Computed properties of ZnGeH6 (Imma)

The starting structure is that of AlH3 (Fd-3m), with Al replaced by equal parts of Zn and Ge in one ordered arrangement.

How was it computed?
VASP relaxed the cell in PBE, with PBE PAW potentials (H, Zn, Ge_d), a 520 eV cutoff, Gaussian smearing of 0.1 eV. That geometry also served for the hybrid HSE06@PBE (GPAW) and GLLB-SC (GPAW). A copy was also relaxed with the machine-learned potential PET-OMat-S.

Computing times, on virtual CPUs of a shared server
Method | k-points | One run
PBE (VASP) | 6×6×6 | not given
GLLB-SC (GPAW) | 6×6×6 | 2.9 min on 2 CPUs
HSE06@PBE (GPAW) | 4×4×4 | 6.1 min on 2 CPUs
PET-OMat-S | n/a | under 1 s on 1 CPU
One run is the wall time to compute the 16-atom cell from scratch, at fixed geometry with those k-points, plus any analysis of its bands, orbitals and charges, which differs between methods.

A machine-learned potential finds that this structure, once disturbed, distorts and gains at least 97 meV per atom.

Where are the atoms?
{"space_group": "Imma (No. 74)", "abc_angstrom": [6.458, 6.736, 9.423], "angles": [90, 90, 90], "sites": [["H", "16j", 0.1824, 0.0529, 0.6196], ["H", "4e", 0, 0.25, 0.442], ["H", "4e", 0, 0.75, 0.1927], ["Zn", "4d", 0.25, 0.25, 0.75], ["Ge", "4b", 0, 0, 0.5]]}

Zn has 6 H at 1.70 to 1.86 Å; Ge has 6 H at 1.67 to 1.77 Å.

What is known of its stability?
At 0 K, PET-OMat-S finds it unstable, with imaginary vibration at the zone centre (down to 331i cm⁻¹). In PBE it is unstable against its elements.

What does the calculation predict?
Band gap (eV): PBE gives 0.09, HSE06@PBE gives 0.84, GLLB-SC gives 1.07
Formation energy (eV/atom): PBE gives 0.315, PET-OMat-S gives 0.291
Volume per atom (Å³): PBE gives 12.81, PET-OMat-S gives 12.82
Bulk modulus (GPa): PET-OMat-S gives 27
Harmonic-mean electron mass (m_e): GLLB-SC gives 0.344
Harmonic-mean hole mass (m_e): GLLB-SC gives 0.46